Relaxed structures: BaSnS2

In BaSnS2, every Ba atom was replaced by Ca or Sr. Each began in the structure of BaSnS2, and the atoms and the lattice relaxed within its symmetry.

BaSnS2 (P21/c), relaxed in r2SCAN+D3(BJ)-ATM:
{"group": "P2_1/c", "cell": {"a": 6.109, "b": 12.198, "c": 6.273, "beta": 96.86}, "sites": [["Ba", "4e", 0.0607, 0.6195, 0.2582], ["S", "4e", 0.1282, 0.6245, 0.7651], ["S", "4e", 0.4255, 0.1618, 0.109], ["Sn", "4e", 0.4557, 0.1315, 0.7022]]}

CaSnS2 (Cmmm), relaxed in PBEsol:
{"group": "Cmmm", "cell": {"a": 5.686, "b": 5.717, "c": 5.691}, "sites": [["Ca", "2b", 0, 0.5, 0], ["S", "2a", 0, 0, 0], ["S", "2c", 0, 0.5, 0.5], ["Sn", "2d", 0, 0, 0.5]]}

SrSnS2 (P21/c), relaxed in r2SCAN:
{"group": "P2_1/c", "cell": {"a": 5.978, "b": 11.888, "c": 6.027, "beta": 94.83}, "sites": [["S", "4e", 0.0895, 0.6234, 0.7651], ["S", "4e", 0.4569, 0.1551, 0.1395], ["Sn", "4e", 0.4771, 0.128, 0.7101], ["Sr", "4e", 0.0376, 0.6237, 0.2614]]}

SrSnS2 (P21/c), relaxed in PBEsol:
{"group": "P2_1/c", "cell": {"a": 5.886, "b": 11.699, "c": 5.931, "beta": 94.65}, "sites": [["S", "4e", 0.0796, 0.6232, 0.7675], ["S", "4e", 0.4597, 0.1507, 0.1469], ["Sn", "4e", 0.4769, 0.1262, 0.707], ["Sr", "4e", 0.0359, 0.6244, 0.2637]]}

SrSnS2 (P21/c), relaxed in r2SCAN+D3(BJ)-ATM:
{"group": "P2_1/c", "cell": {"a": 5.942, "b": 11.776, "c": 5.992, "beta": 95.28}, "sites": [["S", "4e", 0.0946, 0.6235, 0.7663], ["S", "4e", 0.4507, 0.1544, 0.1362], ["Sn", "4e", 0.471, 0.1268, 0.7054], ["Sr", "4e", 0.0425, 0.6229, 0.2617]]}

SrSnS2 (P21/c), held on the lattice of BaSnS2, relaxed in r2SCAN:
{"group": "P2_1/c", "cell": {"a": 6.14, "b": 12.322, "c": 6.312, "beta": 96.29}, "sites": [["S", "4e", 0.0695, 0.624, 0.7589], ["S", "4e", 0.4884, 0.1561, 0.1383], ["Sn", "4e", 0.4944, 0.6352, 0.7779], ["Sr", "4e", 0.0123, 0.6264, 0.2616]]}

SrSnS2 (P21/c), held on the lattice of BaSnS2, relaxed in PBEsol:
{"group": "P2_1/c", "cell": {"a": 6.044, "b": 12.05, "c": 6.205, "beta": 96.7}, "sites": [["S", "4e", 0.0659, 0.6237, 0.7611], ["S", "4e", 0.4852, 0.1513, 0.1443], ["Sn", "4e", 0.5, 0.6329, 0.7806], ["Sr", "4e", 0.014, 0.6263, 0.2616]]}
